Relaxed structures: LaTiAlGe2

In LaTiAlGe2, one Ti atom in 5 was replaced by V, Mo or W. All runs used one cell of 25 atoms, in which the atoms and the lattice relaxed.

LaTiAlGe2 (I-4m2), relaxed in HSE06:
{"group": "I-4m2", "cell": {"a": 4.098, "c": 11.971}, "sites": [["Al", "2c", 0, 0.5, 0.25], ["Ge", "4e", 0, 0, 0.3851], ["La", "2a", 0, 0, 0], ["Ti", "2d", 0, 0.5, 0.75]]}

LaTiAlGe2 (I-4m2), relaxed in HISS:
{"group": "I-4m2", "cell": {"a": 4.094, "c": 11.898}, "sites": [["Al", "2c", 0, 0.5, 0.25], ["Ge", "4e", 0, 0, 0.3843], ["La", "2a", 0, 0, 0], ["Ti", "2d", 0, 0.5, 0.75]]}

V substituting for Ti in LaTiAlGe2 (I-4m2), 1 in 5, spin-polarized, relaxed in r2SCAN:
{"group": "I-4", "cell": {"a": 9.191, "c": 11.999}, "sites": [["Al", "2c", 0, 0.5, 0.25], ["Al", "8g", 0.0983, 0.2041, 0.7498], ["Ge", "4e", 0, 0, 0.1175], ["Ge", "8g", 0.1004, 0.7007, 0.614], ["Ge", "8g", 0.1016, 0.7013, 0.3844], ["La", "2b", 0, 0, 0.5], ["La", "8g", 0.0997, 0.7, 0.0012], ["Ti", "8g", 0.0992, 0.2011, 0.2505], ["V", "2d", 0, 0.5, 0.75]]}

V substituting for Ti in LaTiAlGe2 (I-4m2), 1 in 5, spin-polarized, relaxed in PBEsol:
{"group": "I-4", "cell": {"a": 9.07, "c": 11.901}, "sites": [["Al", "2c", 0, 0.5, 0.25], ["Al", "8g", 0.0987, 0.2042, 0.7498], ["Ge", "4e", 0, 0, 0.114], ["Ge", "8g", 0.0988, 0.6977, 0.6128], ["Ge", "8g", 0.101, 0.7004, 0.3868], ["La", "2b", 0, 0, 0.5], ["La", "8g", 0.1005, 0.7005, 0.0017], ["Ti", "8g", 0.0999, 0.1995, 0.2508], ["V", "2d", 0, 0.5, 0.75]]}

V substituting for Ti in LaTiAlGe2 (I-4m2), 1 in 5, spin-polarized, relaxed in HSE06:
{"group": "I-4", "cell": {"a": 9.183, "c": 11.923}, "sites": [["Al", "2c", 0, 0.5, 0.25], ["Al", "8g", 0.0983, 0.2041, 0.7501], ["Ge", "4e", 0, 0, 0.1166], ["Ge", "8g", 0.101, 0.7024, 0.6133], ["Ge", "8g", 0.1017, 0.7016, 0.385], ["La", "2b", 0, 0, 0.5], ["La", "8g", 0.0995, 0.6998, 0.0011], ["Ti", "8g", 0.0987, 0.2016, 0.2502], ["V", "2d", 0, 0.5, 0.75]]}

V substituting for Ti in LaTiAlGe2 (I-4m2), 1 in 5, spin-polarized, relaxed in HISS (doubtful):
{"group": "I-4", "cell": {"a": 9.217, "c": 11.824}, "sites": [["Al", "2c", 0, 0.5, 0.25], ["Al", "8g", 0.0982, 0.204, 0.7505], ["Ge", "4e", 0, 0, 0.1178], ["Ge", "8g", 0.1008, 0.7025, 0.614], ["Ge", "8g", 0.1011, 0.7015, 0.3841], ["La", "2b", 0, 0, 0.5], ["La", "8g", 0.099, 0.6997, 0.0005], ["Ti", "8g", 0.0989, 0.2021, 0.2507], ["V", "2d", 0, 0.5, 0.75]]}

Mo substituting for Ti in LaTiAlGe2 (I-4m2), 1 in 5, relaxed in r2SCAN:
{"group": "I-4", "cell": {"a": 9.146, "c": 12.067}, "sites": [["Al", "2c", 0, 0.5, 0.25], ["Al", "8g", 0.0972, 0.2108, 0.7496], ["Ge", "4e", 0, 0, 0.1192], ["Ge", "8g", 0.0994, 0.7003, 0.6097], ["Ge", "8g", 0.1024, 0.701, 0.3827], ["La", "2b", 0, 0, 0.5], ["La", "8g", 0.0995, 0.701, 0.0044], ["Mo", "2d", 0, 0.5, 0.75], ["Ti", "8g", 0.1008, 0.1976, 0.2522]]}

Mo substituting for Ti in LaTiAlGe2 (I-4m2), 1 in 5, relaxed in PBEsol:
{"group": "I-4", "cell": {"a": 9.052, "c": 11.958}, "sites": [["Al", "2c", 0, 0.5, 0.25], ["Al", "8g", 0.098, 0.2085, 0.7501], ["Ge", "4e", 0, 0, 0.1149], ["Ge", "8g", 0.099, 0.6998, 0.6087], ["Ge", "8g", 0.1021, 0.7009, 0.3854], ["La", "2b", 0, 0, 0.5], ["La", "8g", 0.0998, 0.7006, 0.0042], ["Mo", "2d", 0, 0.5, 0.75], ["Ti", "8g", 0.1006, 0.1973, 0.2518]]}

Mo substituting for Ti in LaTiAlGe2 (I-4m2), 1 in 5, relaxed in HSE06:
{"group": "I-4", "cell": {"a": 9.12, "c": 11.999}, "sites": [["Al", "2c", 0, 0.5, 0.25], ["Al", "8g", 0.097, 0.2118, 0.7497], ["Ge", "4e", 0, 0, 0.1186], ["Ge", "8g", 0.0995, 0.7001, 0.6085], ["Ge", "8g", 0.1028, 0.7008, 0.383], ["La", "2b", 0, 0, 0.5], ["La", "8g", 0.0993, 0.7007, 0.0054], ["Mo", "2d", 0, 0.5, 0.75], ["Ti", "8g", 0.1007, 0.1966, 0.2524]]}

Mo substituting for Ti in LaTiAlGe2 (I-4m2), 1 in 5, relaxed in HISS:
{"group": "I-4", "cell": {"a": 9.111, "c": 11.922}, "sites": [["Al", "2c", 0, 0.5, 0.25], ["Al", "8g", 0.0967, 0.2125, 0.7493], ["Ge", "4e", 0, 0, 0.1206], ["Ge", "8g", 0.0999, 0.7001, 0.6086], ["Ge", "8g", 0.1027, 0.7007, 0.3826], ["La", "2b", 0, 0, 0.5], ["La", "8g", 0.0993, 0.7011, 0.0054], ["Mo", "2d", 0, 0.5, 0.75], ["Ti", "8g", 0.1009, 0.1971, 0.2526]]}

W substituting for Ti in LaTiAlGe2 (I-4m2), 1 in 5, relaxed in r2SCAN:
{"group": "I-4", "cell": {"a": 9.135, "c": 12.087}, "sites": [["Al", "2c", 0, 0.5, 0.25], ["Al", "8g", 0.0973, 0.2106, 0.7498], ["Ge", "4e", 0, 0, 0.1187], ["Ge", "8g", 0.0992, 0.6999, 0.6097], ["Ge", "8g", 0.1022, 0.7008, 0.3826], ["La", "2b", 0, 0, 0.5], ["La", "8g", 0.0998, 0.7012, 0.0039], ["Ti", "8g", 0.1007, 0.1973, 0.2521], ["W", "2d", 0, 0.5, 0.75]]}

W substituting for Ti in LaTiAlGe2 (I-4m2), 1 in 5, relaxed in PBEsol:
{"group": "I-4", "cell": {"a": 9.043, "c": 11.975}, "sites": [["Al", "2c", 0, 0.5, 0.25], ["Al", "8g", 0.0981, 0.208, 0.7501], ["Ge", "4e", 0, 0, 0.1144], ["Ge", "8g", 0.0991, 0.6997, 0.6087], ["Ge", "8g", 0.102, 0.7007, 0.3855], ["La", "2b", 0, 0, 0.5], ["La", "8g", 0.0999, 0.7006, 0.0036], ["Ti", "8g", 0.1004, 0.1973, 0.2516], ["W", "2d", 0, 0.5, 0.75]]}

W substituting for Ti in LaTiAlGe2 (I-4m2), 1 in 5, relaxed in HSE06:
{"group": "I-4", "cell": {"a": 9.111, "c": 12.02}, "sites": [["Al", "2c", 0, 0.5, 0.25], ["Al", "8g", 0.0971, 0.2116, 0.7498], ["Ge", "4e", 0, 0, 0.1183], ["Ge", "8g", 0.0995, 0.7, 0.6083], ["Ge", "8g", 0.1027, 0.7007, 0.383], ["La", "2b", 0, 0, 0.5], ["La", "8g", 0.0995, 0.7009, 0.0048], ["Ti", "8g", 0.1005, 0.1965, 0.2523], ["W", "2d", 0, 0.5, 0.75]]}

W substituting for Ti in LaTiAlGe2 (I-4m2), 1 in 5, relaxed in HISS:
{"group": "I-4", "cell": {"a": 9.102, "c": 11.944}, "sites": [["Al", "2c", 0, 0.5, 0.25], ["Al", "8g", 0.0968, 0.2123, 0.7494], ["Ge", "4e", 0, 0, 0.1205], ["Ge", "8g", 0.0999, 0.6999, 0.6084], ["Ge", "8g", 0.1025, 0.7006, 0.3827], ["La", "2b", 0, 0, 0.5], ["La", "8g", 0.0995, 0.7013, 0.0047], ["Ti", "8g", 0.1008, 0.1971, 0.2525], ["W", "2d", 0, 0.5, 0.75]]}
